Relaxed structures: IrIn2

In IrIn2, every In atom was replaced by Ga or Cd. Each began in the structure of IrIn2, and the atoms and the lattice relaxed within its symmetry.

IrIn2 (Fm-3m), relaxed in N12 (VASP):
{"group": "Fm-3m", "cell": {"a": 6.328}, "sites": [["In", "8c", 0.25, 0.25, 0.25], ["Ir", "4a", 0, 0, 0]]}

IrIn2 (Fm-3m), relaxed in LDA (Quantum ESPRESSO):
{"group": "Fm-3m", "cell": {"a": 6.255}, "sites": [["In", "8c", 0.25, 0.25, 0.25], ["Ir", "4a", 0, 0, 0]]}

IrIn2 (Fm-3m), relaxed in SCAN (VASP):
{"group": "Fm-3m", "cell": {"a": 6.3}, "sites": [["In", "8c", 0.25, 0.25, 0.25], ["Ir", "4a", 0, 0, 0]]}

IrIn2 (Fm-3m), relaxed in N12-SX (VASP):
{"group": "Fm-3m", "cell": {"a": 6.355}, "sites": [["In", "8c", 0.25, 0.25, 0.25], ["Ir", "4a", 0, 0, 0]]}

IrIn2 (Fm-3m), relaxed in vdW-DF-C09 (SIESTA):
{"group": "Fm-3m", "cell": {"a": 6.363}, "sites": [["In", "8c", 0.25, 0.25, 0.25], ["Ir", "4a", 0, 0, 0]]}

IrGa2 (Fm-3m), relaxed in N12 (VASP):
{"group": "Fm-3m", "cell": {"a": 5.859}, "sites": [["Ga", "8c", 0.25, 0.25, 0.25], ["Ir", "4a", 0, 0, 0]]}

IrGa2 (Fm-3m), relaxed in LDA (Quantum ESPRESSO):
{"group": "Fm-3m", "cell": {"a": 5.814}, "sites": [["Ga", "8c", 0.25, 0.25, 0.25], ["Ir", "4a", 0, 0, 0]]}

IrGa2 (Fm-3m), relaxed in SCAN (VASP):
{"group": "Fm-3m", "cell": {"a": 5.827}, "sites": [["Ga", "8c", 0.25, 0.25, 0.25], ["Ir", "4a", 0, 0, 0]]}

IrGa2 (Fm-3m), relaxed in HSE06 (VASP):
{"group": "Fm-3m", "cell": {"a": 5.894}, "sites": [["Ga", "8c", 0.25, 0.25, 0.25], ["Ir", "4a", 0, 0, 0]]}

IrGa2 (Fm-3m), relaxed in N12-SX (VASP):
{"group": "Fm-3m", "cell": {"a": 5.889}, "sites": [["Ga", "8c", 0.25, 0.25, 0.25], ["Ir", "4a", 0, 0, 0]]}

IrGa2 (Fm-3m), relaxed in vdW-DF-C09 (SIESTA):
{"group": "Fm-3m", "cell": {"a": 5.903}, "sites": [["Ga", "8c", 0.25, 0.25, 0.25], ["Ir", "4a", 0, 0, 0]]}

IrCd2 (Fm-3m), relaxed in PBEsol (VASP):
{"group": "Fm-3m", "cell": {"a": 6.291}, "sites": [["Cd", "8c", 0.25, 0.25, 0.25], ["Ir", "4a", 0, 0, 0]]}

IrCd2 (Fm-3m), relaxed in N12 (VASP):
{"group": "Fm-3m", "cell": {"a": 6.322}, "sites": [["Cd", "8c", 0.25, 0.25, 0.25], ["Ir", "4a", 0, 0, 0]]}

IrCd2 (Fm-3m), relaxed in LDA (Quantum ESPRESSO):
{"group": "Fm-3m", "cell": {"a": 6.195}, "sites": [["Cd", "8c", 0.25, 0.25, 0.25], ["Ir", "4a", 0, 0, 0]]}

IrCd2 (Fm-3m), relaxed in SCAN (VASP):
{"group": "Fm-3m", "cell": {"a": 6.292}, "sites": [["Cd", "8c", 0.25, 0.25, 0.25], ["Ir", "4a", 0, 0, 0]]}

IrCd2 (Fm-3m), relaxed in HSE06 (VASP):
{"group": "Fm-3m", "cell": {"a": 6.353}, "sites": [["Cd", "8c", 0.25, 0.25, 0.25], ["Ir", "4a", 0, 0, 0]]}

IrCd2 (Fm-3m), relaxed in N12-SX (VASP):
{"group": "Fm-3m", "cell": {"a": 6.353}, "sites": [["Cd", "8c", 0.25, 0.25, 0.25], ["Ir", "4a", 0, 0, 0]]}

IrCd2 (Fm-3m), relaxed in vdW-DF-C09 (SIESTA):
{"group": "Fm-3m", "cell": {"a": 6.287}, "sites": [["Cd", "8c", 0.25, 0.25, 0.25], ["Ir", "4a", 0, 0, 0]]}

IrCd2 (Fm-3m), held on the lattice of IrIn2, relaxed in r2SCAN (VASP):
{"group": "Fm-3m", "cell": {"a": 6.36}, "sites": [["Cd", "8c", 0.25, 0.25, 0.25], ["Ir", "4a", 0, 0, 0]]}

IrCd2 (Fm-3m), held on the lattice of IrIn2, relaxed in PBEsol (VASP):
{"group": "Fm-3m", "cell": {"a": 6.324}, "sites": [["Cd", "8c", 0.25, 0.25, 0.25], ["Ir", "4a", 0, 0, 0]]}

IrCd2 (Fm-3m), held on the lattice of IrIn2, relaxed in N12 (VASP):
{"group": "Fm-3m", "cell": {"a": 6.328}, "sites": [["Cd", "8c", 0.25, 0.25, 0.25], ["Ir", "4a", 0, 0, 0]]}

IrCd2 (Fm-3m), held on the lattice of IrIn2, relaxed in LDA (Quantum ESPRESSO):
{"group": "Fm-3m", "cell": {"a": 6.254}, "sites": [["Cd", "8c", 0.25, 0.25, 0.25], ["Ir", "4a", 0, 0, 0]]}

IrCd2 (Fm-3m), held on the lattice of IrIn2, relaxed in SCAN (VASP):
{"group": "Fm-3m", "cell": {"a": 6.3}, "sites": [["Cd", "8c", 0.25, 0.25, 0.25], ["Ir", "4a", 0, 0, 0]]}

IrCd2 (Fm-3m), held on the lattice of IrIn2, relaxed in HSE06 (VASP):
{"group": "Fm-3m", "cell": {"a": 6.351}, "sites": [["Cd", "8c", 0.25, 0.25, 0.25], ["Ir", "4a", 0, 0, 0]]}

IrCd2 (Fm-3m), held on the lattice of IrIn2, relaxed in N12-SX (VASP):
{"group": "Fm-3m", "cell": {"a": 6.355}, "sites": [["Cd", "8c", 0.25, 0.25, 0.25], ["Ir", "4a", 0, 0, 0]]}

IrCd2 (Fm-3m), held on the lattice of IrIn2, relaxed in vdW-DF-C09 (SIESTA):
{"group": "Fm-3m", "cell": {"a": 6.363}, "sites": [["Cd", "8c", 0.25, 0.25, 0.25], ["Ir", "4a", 0, 0, 0]]}
